Relaxed structures from a DFT study of Rh on Ga's site in GaAs (F-43m)

They can include metastable forms and reference structures, such as a clean host or a free molecule. Learned potentials proposed many of the starting structures, and made any amorphous part.

A periodic cell (As64Ga63Rh, charge -1, atomic moments summing to 0.7 μB), relaxed in r2SCAN:
128
Lattice="-11.336 0 11.336 0 11.336 11.336 -11.336 11.336 0" pbc="T T T"
Ga -2.758 0.011 2.767
Ga -11.332 8.527 2.811
Ga -5.666 8.495 2.829
As -4.246 4.242 4.248
As -12.733 12.758 4.247
As -7.083 7.077 4.254
As -9.9 9.911 4.256
Ga -5.668 0.008 5.668
Ga -5.668 5.657 5.668
Ga -14.169 8.512 5.66
Ga -8.503 8.493 5.678
Ga -2.831 8.494 5.661
Ga -11.323 11.329 5.66
Ga -14.162 14.161 5.662
As -7.089 4.242 7.089
As -9.919 7.07 7.093
As -4.252 7.077 7.083
As -12.748 9.921 7.085
As -7.078 9.914 7.085
As -15.586 12.751 7.09
As -9.914 12.755 7.084
As -12.749 15.584 7.081
Ga -8.519 5.639 8.52
Ga -17.016 8.513 8.505
Ga -11.336 8.496 8.502
Ga -5.667 8.496 8.509
Ga -0.002 8.531 8.532
Ga -14.169 11.331 8.506
Ga -8.495 11.335 8.498
Ga -17.017 14.159 8.513
Ga -11.33 14.173 8.502
Ga -14.172 16.993 8.501
Ga -8.578 0.01 8.571
As -9.933 4.21 9.93
As -12.751 7.082 9.923
As -7.09 7.072 9.92
As -15.591 9.921 9.926
As -9.918 9.918 9.918
As -4.241 9.918 9.904
As -18.435 12.753 9.94
As -12.752 12.756 9.92
As -7.081 12.755 9.916
As -15.594 15.583 9.923
As -9.916 15.596 9.918
As -12.761 18.413 9.908
Rh -11.347 0.149 11.328
Ga -11.336 5.646 11.335
Ga -14.172 8.497 11.336
Ga -8.501 8.497 11.336
Ga -11.336 11.335 11.336
Ga -5.654 11.33 11.323
Ga -14.172 14.172 11.342
Ga -8.499 14.173 11.331
Ga -16.997 17.012 11.345
Ga -11.335 17.017 11.338
Ga -14.122 19.876 11.335
Ga -8.543 19.872 11.337
Ga -17.019 11.329 11.35
Ga -19.865 14.137 11.391
As -12.612 21.307 12.645
As -12.74 4.21 12.741
As -9.922 7.082 12.749
As -7.082 9.922 12.746
As -4.235 12.754 12.731
As -7.076 15.583 12.75
As -15.571 18.448 12.745
As -15.582 7.071 12.753
As -18.429 9.915 12.771
As -12.755 9.918 12.754
As -21.222 12.665 12.808
As -15.592 12.755 12.756
As -9.92 12.757 12.752
As -18.42 15.595 12.76
As -12.755 15.596 12.754
As -9.909 18.413 12.766
Ga -14.153 5.639 14.152
Ga -11.336 8.497 14.169
Ga -5.657 8.513 14.166
Ga -14.176 11.335 14.174
Ga -8.504 11.332 14.166
Ga -19.795 11.358 14.222
Ga -22.618 14.147 14.16
Ga -17.004 14.178 14.18
Ga -11.342 14.173 14.171
Ga -5.655 14.159 14.158
Ga -19.831 17.014 14.177
Ga -14.17 17.024 14.17
Ga -8.499 16.992 14.171
As -12.752 7.071 15.579
As -15.592 9.914 15.59
As -9.924 9.921 15.587
As -18.39 12.767 15.62
As -12.757 12.755 15.588
As -7.087 12.752 15.582
As -21.245 15.601 15.595
As -15.585 15.606 15.583
As -9.923 15.585 15.593
As -18.416 18.443 15.589
As -12.749 18.442 15.578
As -15.557 21.277 15.558
Ga -8.504 8.512 17.012
Ga -17.005 11.343 17.003
Ga -11.348 11.33 17.012
Ga -19.828 14.179 17.008
Ga -14.18 14.18 17
Ga -8.511 14.161 17.01
Ga -22.663 17.012 17.011
Ga -17.005 17.018 17.004
Ga -11.348 17.014 16.995
As -12.769 9.914 18.42
As -15.619 12.767 18.387
As -9.94 12.758 18.427
As -18.423 15.606 18.425
As -12.764 15.605 18.408
As -21.26 18.443 18.431
As -15.593 18.443 18.419
As -18.452 21.278 18.45
Ga -14.214 11.361 19.785
Ga -17.004 14.179 19.828
Ga -11.394 14.155 19.84
Ga -19.838 17.024 19.839
Ga -14.179 17.014 19.83
As -12.8 12.692 21.188
As -15.593 15.6 21.247
As -18.436 18.447 21.262
As -21.386 21.307 21.376
Ga -14.151 14.146 22.613
Ga -17.013 17.013 22.66

A periodic cell (As64Ga63Rh, charge +1, atomic moments summing to 0.7 μB), relaxed in r2SCAN:
128
Lattice="-11.336 0 11.336 0 11.336 11.336 -11.336 11.336 0" pbc="T T T"
Ga -5.67 5.673 0.01
Ga -8.504 8.531 0.028
Ga -2.833 0.046 2.832
Ga -5.675 2.846 2.836
Ga -8.5 5.676 2.837
Ga -2.832 5.659 2.832
Ga -11.311 8.529 2.836
Ga -5.656 8.493 2.842
Ga -11.346 14.149 2.829
Ga -8.461 11.325 2.877
As -4.251 4.251 4.251
As -7.082 7.086 4.254
As -9.905 9.924 4.273
As -12.748 12.755 4.27
Ga -5.669 0.029 5.668
Ga -8.501 2.847 5.66
Ga -2.838 2.847 5.676
Ga -11.329 5.673 5.667
Ga -5.668 5.669 5.668
Ga -0.012 5.673 5.669
Ga -14.165 8.51 5.674
Ga -8.494 8.493 5.682
Ga -2.841 8.495 5.657
Ga -11.329 11.335 5.686
Ga -5.669 11.331 5.668
Ga -8.5 14.173 5.674
As -7.086 4.251 7.085
As -9.92 7.082 7.094
As -4.253 7.087 7.083
As -12.751 9.92 7.094
As -7.088 9.922 7.089
As -15.581 12.756 7.092
As -9.915 12.762 7.091
As -12.753 15.593 7.091
Ga -8.507 0.047 8.502
Ga -5.662 2.847 8.498
Ga -14.17 5.67 8.502
Ga -8.506 5.658 8.504
Ga -2.837 5.678 8.499
Ga -16.998 8.511 8.508
Ga -11.334 8.501 8.509
Ga -5.678 8.495 8.495
Ga -0.028 8.536 8.507
Ga -14.164 11.339 8.509
Ga -8.505 11.337 8.505
Ga -2.874 11.334 8.461
Ga -11.335 14.176 8.507
Ga -5.675 14.174 8.498
As -9.931 4.235 9.924
As -12.754 7.083 9.919
As -7.095 7.083 9.919
As -15.579 9.92 9.922
As -9.922 9.922 9.921
As -4.268 9.929 9.906
As -18.404 12.754 9.924
As -12.751 12.761 9.921
As -7.091 12.763 9.915
As -15.581 15.592 9.919
As -9.918 15.598 9.918
As -12.751 18.43 9.92
Rh -11.338 0.044 11.336
Ga -8.512 2.811 11.324
Ga -11.337 5.668 11.335
Ga -5.668 5.673 11.323
Ga -14.164 8.501 11.338
Ga -8.51 8.502 11.334
Ga -2.826 8.537 11.307
Ga -16.988 11.335 11.343
Ga -11.337 11.341 11.336
Ga -5.685 11.337 11.329
Ga -14.166 14.176 11.337
Ga -8.507 14.176 11.335
Ga -2.832 14.153 11.337
Ga -11.335 17.011 11.338
As -12.747 4.235 12.744
As -7.094 9.921 12.749
As -4.267 12.756 12.745
As -12.696 21.319 12.713
As -15.578 7.082 12.753
As -9.921 7.083 12.751
As -18.401 9.924 12.768
As -12.752 9.922 12.751
As -21.251 12.656 12.761
As -15.582 12.762 12.757
As -9.922 12.761 12.75
As -18.429 15.578 12.756
As -12.755 15.598 12.754
As -7.09 15.592 12.753
As -15.578 18.442 12.751
As -9.919 18.43 12.755
Ga -8.506 5.67 14.166
Ga -11.339 8.502 14.162
Ga -5.677 8.512 14.163
Ga -14.167 11.337 14.167
Ga -8.51 11.34 14.162
Ga -16.999 14.173 14.172
Ga -11.337 14.177 14.166
Ga -14.167 17.016 14.166
As -12.753 7.083 15.578
As -15.584 9.922 15.585
As -9.923 9.921 15.578
As -18.403 12.767 15.605
As -12.758 12.764 15.58
As -7.093 12.756 15.58
As -21.252 15.58 15.581
As -15.588 15.603 15.586
As -9.92 15.593 15.582
As -18.425 18.427 15.584
As -12.753 18.438 15.581
As -15.581 21.256 15.58
Ga -8.51 8.511 16.996
Ga -11.343 11.337 16.986
Ga -14.174 14.175 16.997
Ga -17.006 17.016 17.003
As -12.766 9.929 18.403
As -15.607 12.769 18.401
As -9.928 12.757 18.404
As -18.423 15.603 18.421
As -12.76 15.585 18.421
As -21.257 18.441 18.43
As -15.587 18.427 18.422
As -18.429 21.256 18.428
Ga -11.338 14.155 19.836
Ga -19.842 17.016 19.842
As -12.759 12.673 21.245
As -15.585 15.583 21.25
As -18.429 18.44 21.257
As -21.299 21.32 21.31

A periodic cell (As64Ga63Rh), relaxed in r2SCAN:
128
Lattice="-11.336 0 11.336 0 11.336 11.336 -11.336 11.336 0" pbc="T T T"
Rh -0.023 0.024 0.021
Ga -5.673 5.672 0
Ga -8.535 8.536 0.007
Ga -11.34 8.509 2.832
Ga -5.671 8.5 2.833
Ga -8.503 11.337 2.839
Ga -11.329 14.153 2.826
As -4.246 4.246 4.245
As -12.75 12.748 4.25
As -7.084 7.081 4.25
As -9.919 9.919 4.253
Ga -8.493 2.833 5.659
Ga -11.331 5.668 5.668
Ga -5.665 5.66 5.664
Ga -0.003 5.672 5.672
Ga -14.172 8.499 5.673
Ga -8.498 8.5 5.668
Ga -2.838 8.497 5.662
Ga -17.006 11.334 5.672
Ga -11.334 11.336 5.67
Ga -5.671 11.329 5.668
Ga -14.169 14.164 5.665
Ga -8.503 14.176 5.674
As -7.085 4.249 7.084
As -9.916 7.083 7.085
As -4.251 7.08 7.082
As -12.751 9.916 7.087
As -7.085 9.918 7.088
As -15.584 12.747 7.086
As -9.918 12.754 7.088
As -12.752 15.584 7.084
Ga -8.514 0.011 8.509
Ga -5.665 2.832 8.497
Ga -14.171 5.668 8.505
Ga -8.502 5.664 8.504
Ga -2.835 5.664 8.5
Ga -17.013 8.505 8.507
Ga -11.334 8.499 8.502
Ga -5.663 8.5 8.501
Ga -0.011 8.527 8.52
Ga -14.169 11.33 8.505
Ga -8.502 11.337 8.505
Ga -11.335 14.171 8.506
Ga -5.671 14.174 8.504
As -9.92 4.242 9.919
As -12.752 7.084 9.92
As -7.082 7.083 9.917
As -15.59 9.919 9.922
As -9.918 9.917 9.92
As -4.245 9.919 9.919
As -18.422 12.757 9.919
As -12.753 12.752 9.92
As -7.084 12.753 9.92
As -15.588 15.586 9.919
As -9.919 15.59 9.921
As -12.756 18.424 9.92
Ga -11.335 5.663 11.334
Ga -5.667 5.669 11.335
Ga -14.172 8.501 11.337
Ga -8.5 8.5 11.335
Ga -17.008 11.34 11.337
Ga -11.336 11.336 11.336
Ga -5.664 11.335 11.334
Ga -19.846 14.159 11.342
Ga -14.168 14.171 11.337
Ga -8.503 14.17 11.335
Ga -11.338 17.007 11.337
Ga -14.156 19.85 11.342
As -12.746 4.238 12.747
As -21.277 12.709 12.72
As -4.24 12.744 12.749
As -12.715 21.288 12.728
As -15.588 7.083 12.753
As -9.919 7.083 12.751
As -18.424 9.924 12.756
As -12.754 9.918 12.752
As -7.082 9.915 12.75
As -15.589 12.756 12.753
As -9.918 12.751 12.753
As -18.421 15.589 12.755
As -12.755 15.59 12.755
As -7.081 15.583 12.751
As -15.584 18.424 12.755
As -9.923 18.425 12.757
Ga -14.165 5.66 14.162
Ga -8.503 5.669 14.172
Ga -11.336 8.5 14.169
Ga -14.171 11.338 14.167
Ga -8.502 11.329 14.167
Ga -17.004 14.174 14.172
Ga -11.336 14.171 14.167
Ga -5.66 14.162 14.165
Ga -14.173 17.006 14.173
Ga -8.499 17.001 14.167
Ga -17.004 19.835 14.173
Ga -14.163 22.66 14.17
As -12.754 7.082 15.583
As -15.589 9.92 15.583
As -9.921 9.918 15.586
As -7.081 12.746 15.58
As -18.42 12.762 15.592
As -12.755 12.756 15.584
As -21.253 15.588 15.588
As -15.591 15.591 15.59
As -9.918 15.587 15.585
As -18.426 18.424 15.592
As -12.756 18.42 15.59
As -15.59 21.247 15.594
Ga -8.507 8.505 17.011
Ga -11.338 11.34 17.001
Ga -14.172 14.172 17.002
Ga -17.007 17.01 17.008
As -12.759 9.92 18.413
As -15.593 12.761 18.417
As -9.917 12.758 18.411
As -18.424 15.596 18.426
As -12.757 15.59 18.418
As -21.262 18.435 18.433
As -15.592 18.423 18.429
As -18.429 21.257 18.429
Ga -14.171 11.334 19.831
Ga -11.335 14.164 19.833
Ga -19.842 17.015 19.842
As -12.704 12.704 21.259
As -15.583 15.583 21.256
As -18.44 18.439 21.263
As -21.318 21.339 21.297
Ga -14.148 14.144 22.663

A periodic cell (As64Ga63Rh, charge +2), relaxed in r2SCAN:
128
Lattice="-11.336 0 11.336 0 11.336 11.336 -11.336 11.336 0" pbc="T T T"
Ga -2.842 2.843 0.044
Ga -5.669 5.669 0.02
Ga -8.492 8.497 0.039
Ga -2.845 0.041 2.846
Ga -5.677 2.847 2.846
Ga -0.041 2.843 2.843
Ga -8.494 5.666 2.843
Ga -2.844 5.68 2.844
Ga -11.3 8.497 2.843
Ga -5.661 8.497 2.842
Ga -8.496 11.3 2.84
As -4.252 4.257 4.252
As -7.084 7.09 4.252
As -9.921 9.923 4.265
As -12.754 12.754 4.268
Ga -5.668 0.02 5.669
Ga -8.491 2.847 5.66
Ga -2.845 2.847 5.676
Ga -11.319 5.669 5.668
Ga -5.668 5.674 5.668
Ga -0.02 5.67 5.669
Ga -14.165 8.506 5.675
Ga -8.495 8.497 5.675
Ga -2.842 8.497 5.661
Ga -11.336 11.338 5.686
Ga -5.668 11.321 5.668
Ga -8.508 14.166 5.673
As -7.084 4.256 7.084
As -9.921 7.09 7.088
As -4.252 7.09 7.084
As -12.754 9.919 7.091
As -7.088 9.923 7.088
As -15.583 12.754 7.089
As -9.919 12.756 7.091
As -12.753 15.586 7.09
Ga -8.489 0.042 8.49
Ga -11.295 2.843 8.494
Ga -5.66 2.847 8.491
Ga -14.164 5.672 8.509
Ga -8.493 5.679 8.493
Ga -2.843 5.667 8.493
Ga -16.996 8.506 8.507
Ga -11.334 8.508 8.507
Ga -5.676 8.497 8.495
Ga -0.039 8.497 8.492
Ga -14.165 11.339 8.506
Ga -8.507 11.337 8.507
Ga -2.84 11.3 8.496
Ga -11.337 14.169 8.506
Ga -5.672 14.166 8.508
Ga -8.505 16.998 8.505
As -9.92 4.267 9.92
As -12.754 7.092 9.918
As -7.088 7.09 9.921
As -15.581 9.919 9.918
As -9.921 9.923 9.921
As -4.265 9.924 9.921
As -18.404 12.754 9.918
As -12.752 12.755 9.919
As -7.091 12.756 9.919
As -15.583 15.587 9.92
As -9.918 15.584 9.918
As -12.752 18.41 9.92
Rh -11.335 0.001 11.335
Ga -8.493 2.844 11.295
Ga -11.336 5.688 11.336
Ga -5.667 5.67 11.32
Ga -14.165 8.508 11.338
Ga -8.507 8.508 11.334
Ga -2.844 8.497 11.299
Ga -16.984 11.339 11.336
Ga -11.336 11.34 11.336
Ga -5.687 11.339 11.336
Ga -14.166 14.169 11.335
Ga -8.507 14.169 11.338
Ga -11.336 16.989 11.336
As -21.296 12.714 12.71
As -12.714 21.299 12.713
As -12.751 4.268 12.752
As -15.583 7.091 12.751
As -9.918 7.092 12.754
As -18.405 9.924 12.751
As -12.751 9.923 12.751
As -7.091 9.919 12.754
As -15.581 12.756 12.754
As -9.92 12.755 12.752
As -4.268 12.754 12.755
As -18.426 15.584 12.758
As -12.754 15.585 12.754
As -7.09 15.586 12.753
As -15.582 18.427 12.76
As -9.921 18.41 12.752
Ga -8.508 5.673 14.164
Ga -11.338 8.508 14.165
Ga -5.675 8.506 14.165
Ga -14.165 11.337 14.166
Ga -8.506 11.34 14.165
Ga -17 14.167 14.165
Ga -11.335 14.169 14.166
Ga -14.168 16.999 14.168
As -12.751 7.091 15.584
As -15.584 9.924 15.584
As -9.918 9.92 15.581
As -18.427 12.761 15.582
As -12.753 12.756 15.581
As -7.089 12.753 15.584
As -21.25 15.583 15.582
As -15.588 15.587 15.589
As -9.92 15.586 15.583
As -18.42 18.419 15.587
As -12.76 18.427 15.582
As -15.583 21.247 15.584
Ga -8.507 8.507 16.996
Ga -11.336 11.339 16.985
Ga -14.165 14.167 17.001
Ga -17.004 17.003 17.005
As -12.751 9.924 18.406
As -15.582 12.761 18.427
As -9.919 12.754 18.405
As -18.419 15.586 18.419
As -12.758 15.584 18.427
As -21.247 18.426 18.425
As -15.586 18.418 18.421
As -18.423 21.246 18.424
As -18.425 18.426 21.248
As -12.71 12.713 21.297
As -15.581 15.583 21.252
As -21.295 21.3 21.295

A periodic cell (As64Ga63Rh, charge -2, atomic moments summing to 1.5 μB), relaxed in r2SCAN:
128
Lattice="-11.336 0 11.336 0 11.336 11.336 -11.336 11.336 0" pbc="T T T"
As -4.248 4.241 4.249
As -9.911 9.915 4.247
As -12.747 12.744 4.237
As -7.085 7.084 4.251
Ga -5.668 5.663 5.668
Ga -8.514 8.498 5.67
Ga -11.331 11.332 5.657
Ga -5.669 11.334 5.667
Ga -14.154 14.158 5.66
As -7.087 4.241 7.087
As -9.917 7.069 7.095
As -4.25 7.084 7.085
As -12.752 9.915 7.083
As -7.086 9.909 7.087
As -15.587 12.757 7.086
As -9.916 12.755 7.083
As -12.755 15.592 7.089
Ga -8.523 5.63 8.524
Ga -11.341 8.491 8.503
Ga -5.667 8.499 8.516
Ga -14.172 11.331 8.501
Ga -8.499 11.336 8.5
Ga -17.013 14.158 8.518
Ga -11.33 14.177 8.502
Ga -14.154 17.024 8.518
As -9.931 4.195 9.93
As -12.752 7.066 9.92
As -7.094 7.07 9.917
As -15.589 9.914 9.92
As -9.918 9.914 9.918
As -4.243 9.918 9.913
As -18.435 12.745 9.925
As -12.754 12.756 9.918
As -7.082 12.755 9.917
As -15.583 15.592 9.917
As -9.92 15.601 9.92
As -12.749 18.458 9.924
Rh -11.345 0.191 11.33
Ga -11.336 5.63 11.336
Ga -14.169 8.491 11.331
Ga -8.503 8.491 11.34
Ga -17.016 11.332 11.341
Ga -11.336 11.335 11.336
Ga -5.656 11.333 11.332
Ga -14.171 14.177 11.342
Ga -8.501 14.177 11.33
Ga -16.994 17.012 11.347
Ga -11.336 17.036 11.337
Ga -19.854 14.124 11.396
Ga -14.126 19.898 11.381
As -12.741 4.195 12.741
As -4.235 12.745 12.746
As -18.411 15.594 12.748
As -15.577 18.437 12.745
As -9.923 18.457 12.75
As -12.654 21.352 12.662
As -15.577 7.069 12.754
As -9.92 7.066 12.752
As -18.426 9.916 12.761
As -12.754 9.914 12.754
As -7.083 9.914 12.752
As -21.202 12.678 12.803
As -15.589 12.754 12.755
As -9.919 12.756 12.753
As -12.752 15.601 12.752
As -7.088 15.592 12.755
Ga -14.148 5.63 14.149
Ga -11.379 19.895 14.131
Ga -14.126 22.629 14.127
Ga -17.003 8.499 14.157
Ga -11.332 8.491 14.169
Ga -14.173 11.336 14.173
Ga -8.501 11.331 14.171
Ga -19.794 11.359 14.215
Ga -22.612 14.122 14.153
Ga -17.003 14.182 14.175
Ga -11.342 14.177 14.171
Ga -5.659 14.158 14.153
Ga -19.83 16.993 14.178
Ga -14.173 17.023 14.172
Ga -8.517 17.024 14.154
Ga -16.994 19.837 14.175
As -12.754 7.069 15.578
As -15.585 9.909 15.586
As -9.919 9.915 15.589
As -18.388 12.767 15.62
As -12.755 12.755 15.589
As -7.085 12.757 15.586
As -21.26 15.593 15.596
As -15.584 15.6 15.582
As -9.916 15.592 15.583
As -18.421 18.426 15.586
As -12.746 18.436 15.578
As -15.581 21.267 15.581
Ga -14.156 8.499 17.004
Ga -11.34 11.333 17.015
Ga -19.832 14.182 17.005
Ga -14.177 14.182 17.002
Ga -8.517 14.159 17.012
Ga -22.66 17.012 17.014
Ga -17.005 17.009 17.004
Ga -11.347 17.014 16.992
Ga -19.833 19.837 17.014
Ga -14.176 19.837 16.994
Ga -17.004 22.667 17.004
As -12.759 9.917 18.428
As -9.924 12.745 18.435
As -15.621 12.767 18.386
As -18.426 15.6 18.425
As -12.749 15.598 18.407
As -21.264 18.438 18.432
As -15.588 18.427 18.421
As -18.427 21.268 18.427
Ga -14.215 11.361 19.792
Ga -11.395 14.131 19.847
Ga -17.005 14.182 19.832
Ga -19.836 17.024 19.836
Ga -14.179 16.994 19.83
Ga -17.015 19.837 19.833
Ga -22.627 19.9 19.883
Ga -19.882 22.63 19.882
As -12.812 12.696 21.191
As -15.599 15.596 21.259
As -18.431 18.438 21.264
As -21.348 21.357 21.354
Ga -14.157 14.128 22.612
Ga -19.88 19.897 22.629
Ga -17.015 17.013 22.66

A periodic cell (As64Ga63Rh, charge -1, atomic moments summing to 0.7 μB), relaxed in r2SCAN:
128
Lattice="-11.336 0 11.336 0 11.336 11.336 -11.336 11.336 0" pbc="T T T"
Ga -2.83 5.661 2.831
As -7.09 7.092 4.25
As -9.921 9.93 4.242
As -12.757 12.759 4.248
As -4.256 4.255 4.255
Ga -5.667 0.003 5.666
Ga -2.83 2.839 5.671
Ga -5.672 5.672 5.671
Ga -14.168 8.498 5.668
Ga -8.51 8.511 5.663
Ga -11.339 11.343 5.661
As -7.089 4.251 7.087
As -9.919 7.084 7.085
As -4.251 7.092 7.088
As -12.75 9.92 7.084
As -7.085 9.924 7.083
As -15.586 12.758 7.087
As -9.919 12.757 7.084
As -12.754 15.598 7.09
Ga -8.512 5.659 8.509
Ga -2.823 5.69 8.515
Ga -11.339 8.497 8.503
Ga -5.666 8.511 8.508
Ga -14.171 11.335 8.502
Ga -8.502 11.34 8.502
Ga -17.007 14.17 8.51
Ga -11.333 14.179 8.503
As -9.923 4.234 9.922
As -12.752 7.077 9.921
As -7.086 7.084 9.917
As -15.587 9.917 9.919
As -9.919 9.916 9.918
As -4.245 9.929 9.919
As -18.427 12.753 9.917
As -12.752 12.756 9.918
As -7.085 12.758 9.918
As -15.584 15.596 9.919
As -9.919 15.601 9.919
As -12.747 18.456 9.924
Ga -11.34 5.649 11.339
Ga -17 5.667 11.332
Ga -5.669 5.671 11.341
Ga -14.171 8.496 11.335
Ga -8.503 8.497 11.338
Ga -17.012 11.338 11.335
Ga -11.336 11.336 11.336
Ga -5.663 11.342 11.337
Ga -14.169 14.178 11.338
Ga -8.503 14.179 11.333
Ga -11.335 17.031 11.334
Rh -11.345 22.626 11.343
Ga -19.86 14.142 11.354
Ga -14.154 19.874 11.36
As -21.317 12.703 12.695
As -18.422 15.583 12.75
As -12.749 15.6 12.749
As -9.925 18.456 12.746
As -12.749 21.315 12.749
As -12.756 4.235 12.756
As -15.588 7.084 12.757
As -9.922 7.077 12.751
As -18.43 9.925 12.752
As -12.753 9.915 12.753
As -7.085 9.919 12.75
As -15.586 12.755 12.75
As -9.918 12.756 12.752
As -4.251 12.759 12.757
As -7.092 15.598 12.754
As -15.586 18.427 12.752
Ga -19.862 11.362 14.146
Ga -17.01 8.51 14.165
Ga -11.335 8.496 14.171
Ga -5.669 8.5 14.169
Ga -14.17 11.339 14.171
Ga -8.502 11.335 14.171
Ga -22.652 14.147 14.153
Ga -17.005 14.174 14.171
Ga -11.338 14.177 14.169
Ga -5.673 14.175 14.165
Ga -19.836 16.997 14.168
Ga -14.169 17.014 14.171
Ga -8.517 17.026 14.159
Ga -11.36 19.873 14.154
Ga -14.179 22.663 14.177
As -12.757 7.085 15.589
As -15.588 9.922 15.589
As -9.921 9.918 15.587
As -18.422 12.755 15.582
As -12.75 12.754 15.586
As -7.088 12.758 15.586
As -21.254 15.585 15.584
As -15.582 15.588 15.585
As -9.919 15.596 15.585
As -18.421 18.416 15.583
As -12.751 18.425 15.586
As -15.597 21.249 15.598
Ga -11.332 5.668 17.001
Ga -14.164 8.511 17.011
Ga -17.003 11.346 17.005
Ga -11.337 11.338 17.013
Ga -19.835 14.174 17
Ga -14.168 14.173 17.008
Ga -8.512 14.169 17.007
Ga -17 17.004 17.001
Ga -11.342 17.006 17.004
Ga -19.834 19.834 16.999
As -12.751 9.925 18.433
As -15.581 12.755 18.424
As -9.918 12.751 18.428
As -18.418 15.589 18.419
As -12.748 15.582 18.422
As -21.254 18.423 18.415
As -15.581 18.415 18.422
As -18.409 21.251 18.409
Ga -16.999 14.174 19.835
Ga -19.832 17.013 19.832
Ga -14.166 16.993 19.836
Ga -17 19.832 19.832
Ga -19.835 22.651 19.834
Ga -14.145 11.362 19.862
Ga -11.352 14.142 19.859
Ga -22.639 19.867 19.85
As -12.695 12.705 21.317
As -15.583 15.584 21.256
As -18.415 18.422 21.254
As -21.265 21.307 21.266
Ga -19.849 19.867 22.639
Ga -14.153 14.146 22.653

A periodic cell (As64Ga63Rh, charge +1, atomic moments summing to 0.7 μB), relaxed in r2SCAN:
128
Lattice="-11.336 0 11.336 0 11.336 11.336 -11.336 11.336 0" pbc="T T T"
Rh -0.011 0.014 0.008
Ga -2.833 2.832 0.012
Ga -5.671 5.675 0.008
Ga -8.506 8.517 0.023
Ga -2.833 0.023 2.833
Ga -5.671 2.84 2.836
Ga -0.015 2.829 2.83
Ga -8.498 5.67 2.838
Ga -2.838 5.67 2.838
Ga -11.317 8.511 2.837
Ga -5.662 8.498 2.842
Ga -8.495 11.319 2.841
As -4.251 4.252 4.251
As -7.085 7.086 4.253
As -9.918 9.924 4.262
As -12.749 12.753 4.259
Ga -5.669 0.017 5.668
Ga -8.499 2.841 5.663
Ga -2.836 2.841 5.671
Ga -11.327 5.674 5.666
Ga -5.668 5.669 5.668
Ga -0.009 5.674 5.67
Ga -14.168 8.511 5.671
Ga -8.496 8.499 5.674
Ga -2.84 8.499 5.663
Ga -11.334 11.339 5.682
Ga -5.67 11.323 5.668
Ga -8.505 14.175 5.673
As -7.086 4.253 7.085
As -9.92 7.088 7.086
As -4.252 7.087 7.085
As -12.752 9.92 7.091
As -7.088 9.923 7.089
As -15.582 12.755 7.089
As -9.917 12.76 7.09
As -12.752 15.59 7.087
Ga -8.505 0.03 8.503
Ga -11.322 2.837 8.498
Ga -5.663 2.841 8.498
Ga -14.17 5.674 8.503
Ga -8.499 5.672 8.498
Ga -2.837 5.671 8.498
Ga -17.004 8.512 8.505
Ga -11.335 8.503 8.507
Ga -5.672 8.5 8.497
Ga -0.023 8.519 8.507
Ga -14.165 11.34 8.508
Ga -8.506 11.339 8.506
Ga -2.842 11.322 8.493
Ga -11.335 14.175 8.506
Ga -5.675 14.175 8.503
Ga -8.506 17.012 8.504
As -9.919 4.256 9.917
As -12.753 7.085 9.919
As -7.086 7.089 9.919
As -15.582 9.92 9.921
As -9.921 9.921 9.92
As -4.26 9.926 9.918
As -18.411 12.756 9.922
As -12.751 12.76 9.922
As -7.09 12.76 9.917
As -15.585 15.591 9.92
As -9.919 15.595 9.919
As -12.753 18.425 9.92
Ga -8.5 2.835 11.318
Ga -11.337 5.669 11.336
Ga -5.668 5.673 11.327
Ga -14.167 8.503 11.337
Ga -8.507 8.503 11.334
Ga -2.836 8.511 11.317
Ga -16.991 11.339 11.339
Ga -11.337 11.339 11.336
Ga -5.681 11.34 11.334
Ga -14.167 14.175 11.337
Ga -8.506 14.176 11.335
Ga -11.336 17.007 11.337
As -21.279 12.715 12.716
As -9.923 12.76 12.749
As -4.257 12.754 12.747
As -12.716 21.291 12.717
As -12.754 4.254 12.753
As -15.586 7.088 12.753
As -9.921 7.085 12.751
As -18.409 9.924 12.756
As -12.753 9.921 12.751
As -7.091 9.921 12.75
As -15.582 12.76 12.755
As -18.423 15.588 12.756
As -12.754 15.594 12.753
As -7.087 15.59 12.752
As -15.585 18.431 12.756
As -9.92 18.425 12.755
Ga -8.505 5.672 14.168
Ga -11.338 8.503 14.165
Ga -5.672 8.511 14.166
Ga -14.167 11.339 14.166
Ga -8.509 11.34 14.163
Ga -17 14.175 14.167
Ga -11.337 14.175 14.166
Ga -14.169 17.01 14.167
As -12.753 7.088 15.585
As -15.584 9.923 15.584
As -9.922 9.921 15.58
As -18.42 12.765 15.588
As -12.756 12.76 15.581
As -7.09 12.755 15.581
As -21.253 15.586 15.584
As -15.589 15.595 15.586
As -9.921 15.591 15.585
As -18.423 18.428 15.587
As -12.758 18.431 15.584
As -15.586 21.258 15.585
Ga -8.507 8.512 17.002
Ga -11.339 11.34 16.99
Ga -14.17 14.175 16.997
Ga -17.005 17.012 17.003
As -12.756 9.926 18.41
As -15.591 12.766 18.417
As -9.924 12.757 18.411
As -18.422 15.596 18.419
As -12.759 15.59 18.42
As -21.255 18.436 18.429
As -15.589 18.428 18.421
As -18.427 21.26 18.426
As -12.719 12.719 21.277
As -15.587 15.588 21.25
As -18.43 18.436 21.253
As -21.299 21.313 21.301
